Relaxed structures: TbNi2Si2

In TbNi2Si2, one Si atom in 10 was replaced by Cu or Ga. All runs used one cell of 25 atoms, in which the atoms and the lattice relaxed.

TbNi2Si2 (I4/mmm), spin-polarized, relaxed in r2SCAN:
{"group": "I4/mmm", "cell": {"a": 3.951, "c": 9.478}, "sites": [["Ni", "4d", 0, 0.5, 0.25], ["Si", "4e", 0, 0, 0.3721], ["Tb", "2a", 0, 0, 0]]}

Cu substituting for Si in TbNi2Si2 (I4/mmm), 1 in 10, spin-polarized, relaxed in PBEsol:
{"group": "I4", "cell": {"a": 8.742, "c": 9.485}, "sites": [["Cu", "2a", 0, 0, 0.2114], ["Ni", "4b", 0, 0.5, 0.3506], ["Ni", "8c", 0.1004, 0.2001, 0.8492], ["Ni", "8c", 0.1009, 0.2031, 0.3538], ["Si", "2a", 0, 0, 0.9701], ["Si", "8c", 0.0999, 0.6997, 0.7267], ["Si", "8c", 0.1005, 0.6997, 0.474], ["Tb", "2a", 0, 0, 0.5994], ["Tb", "8c", 0.0992, 0.7015, 0.1009]]}

Ga substituting for Si in TbNi2Si2 (I4/mmm), 1 in 10, spin-polarized, relaxed in PBEsol:
{"group": "I4", "cell": {"a": 8.788, "c": 9.459}, "sites": [["Ga", "2a", 0, 0, 0.2289], ["Ni", "4b", 0, 0.5, 0.3494], ["Ni", "8c", 0.1004, 0.1994, 0.849], ["Ni", "8c", 0.1032, 0.208, 0.3541], ["Si", "2a", 0, 0, 0.9698], ["Si", "8c", 0.0987, 0.7005, 0.7257], ["Si", "8c", 0.1007, 0.6998, 0.4726], ["Tb", "2a", 0, 0, 0.5985], ["Tb", "8c", 0.0998, 0.6988, 0.0997]]}

Ga substituting for Si in TbNi2Si2 (I4/mmm), 1 in 10, spin-polarized, relaxed in r2SCAN:
{"group": "I4", "cell": {"a": 8.856, "c": 9.516}, "sites": [["Ga", "2a", 0, 0, 0.2303], ["Ni", "4b", 0, 0.5, 0.3495], ["Ni", "8c", 0.1005, 0.1994, 0.8488], ["Ni", "8c", 0.1034, 0.2085, 0.3543], ["Si", "2a", 0, 0, 0.968], ["Si", "8c", 0.0987, 0.7007, 0.7269], ["Si", "8c", 0.1006, 0.7003, 0.4713], ["Tb", "2a", 0, 0, 0.5988], ["Tb", "8c", 0.0997, 0.6988, 0.0997]]}
